Tetragonal InY2Pd3 from first principles

This crystal was modelled from MgSc2Pd3 (P4/mmm) by replacing Sc by Y, then replacing Mg by In.

Method
We optimised the atoms and lattice with plane-wave r2SCAN in our DFT code, keeping the symmetry. For comparison we relaxed it with the hybrid HSE06 (our DFT code), PBEsol (our DFT code) and the machine-learned potential PET-OMat-S.

Computing times, on virtual CPUs of a shared AMD EPYC server
Method | k-points | One run
r2SCAN (our DFT code) | 11×11×4 | 52 s on 1 CPU
r2SCAN (VASP) | 11×11×4 | not given
PBEsol (our DFT code) | 11×11×4 | 34 s on 1 CPU
r2SCAN+SOC (our DFT code) | 11×11×4 | 63 s on 2 CPUs
OFR2 (VASP) | 11×11×4 | not given
HSE06 (our DFT code) | 9×9×3 | 40 s on 4 CPUs
PET-OMat-S | n/a | under 1 s on 1 CPU
One run is the wall time to compute the 6-atom cell from scratch, at fixed geometry with those k-points, plus any analysis of its bands, orbitals and charges, which differs between methods.

HSE06 tends to make a metal's bands too wide and its moments too large, so a GGA is often nearer to measurement. The density of states is a broadened average over interpolated bands, and can be 20% or more from the value at the Fermi level itself. A review of the runs doubts the density of states from r2SCAN (our DFT code), r2SCAN+SOC (our DFT code), PBEsol (our DFT code), OFR2 (VASP) and HSE06 (our DFT code), as the k-mesh, or the interpolation on it, may be too coarse.

Structure
The crystal is tetragonal, P4/mmm (No. 123), with a = 3.460 Å, c = 10.098 Å. Its sites are In 1a (0, 0, 0); Y 2g (0, 0, 0.3249); Pd 1d (1/2, 1/2, 1/2), 2h (1/2, 1/2, 0.1479).

Properties
Property | Method and value
Formation energy (eV/atom) | r2SCAN gives −0.809, HSE06 gives −0.928, PBEsol gives −0.763, PET-OMat-S gives −0.773
Volume per atom (Å³) | r2SCAN gives 20.15, HSE06 gives 20.30, PBEsol gives 19.60, PET-OMat-S gives 20.48
Bulk modulus (GPa) | HSE06 gives 98, PBEsol gives 109, PET-OMat-S gives 91
Density of states at E_F (states/eV per atom) | r2SCAN gives 0.50, HSE06 gives 0.44, PBEsol gives 0.54
Highest phonon at Γ (cm⁻¹) | HSE06 gives 166, PBEsol gives 177, PET-OMat-S gives 171

It has no band gap in r2SCAN. It has none in HSE06 either. With 15×15×5 k-points in place of 11×11×4, r2SCAN gives a density of states at E_F of 0.54 states/eV per atom.

Stability
At 0 K, PBEsol finds no imaginary vibration at the zone centre.